Relaxed structures: Ta5Pd

In Ta5Pd, a fraction x of the Pd atoms was replaced by Pt. Every composition used one cell of 12 atoms with 2 of these sites, and the atoms and the lattice relaxed.

Ta5Pd (started in Cmmm), relaxed in HSE06:
{"group": "P2/m", "cell": {"a": 4.708, "b": 3.295, "c": 7.136, "beta": 109.25}, "sites": [["Pd", "1e", 0.5, 0.5, 0], ["Ta", "1a", 0, 0, 0], ["Ta", "2m", 0.3319, 0, 0.6639], ["Ta", "2n", 0.165, 0.5, 0.3299]]}

Ta10PdPt (C2/m), relaxed in PBEsol:
{"group": "C2/m", "cell": {"a": 9.185, "b": 6.636, "c": 7.099, "beta": 108.87}, "sites": [["Pd", "2b", 0, 0.5, 0], ["Pt", "2a", 0, 0, 0], ["Ta", "4e", 0.25, 0.25, 0], ["Ta", "4i", 0.1677, 0.5, 0.6711], ["Ta", "4i", 0.1678, 0, 0.6711], ["Ta", "8j", 0.0837, 0.2501, 0.3344]]}

Ta10PdPt (C2/m), relaxed in HSE06:
{"group": "C2/m", "cell": {"a": 9.356, "b": 6.626, "c": 7.129, "beta": 109.11}, "sites": [["Pd", "2b", 0, 0.5, 0], ["Pt", "2a", 0, 0, 0], ["Ta", "4e", 0.25, 0.25, 0], ["Ta", "4i", 0.1675, 0, 0.6704], ["Ta", "4i", 0.1677, 0.5, 0.6707], ["Ta", "8j", 0.0839, 0.2501, 0.3351]]}
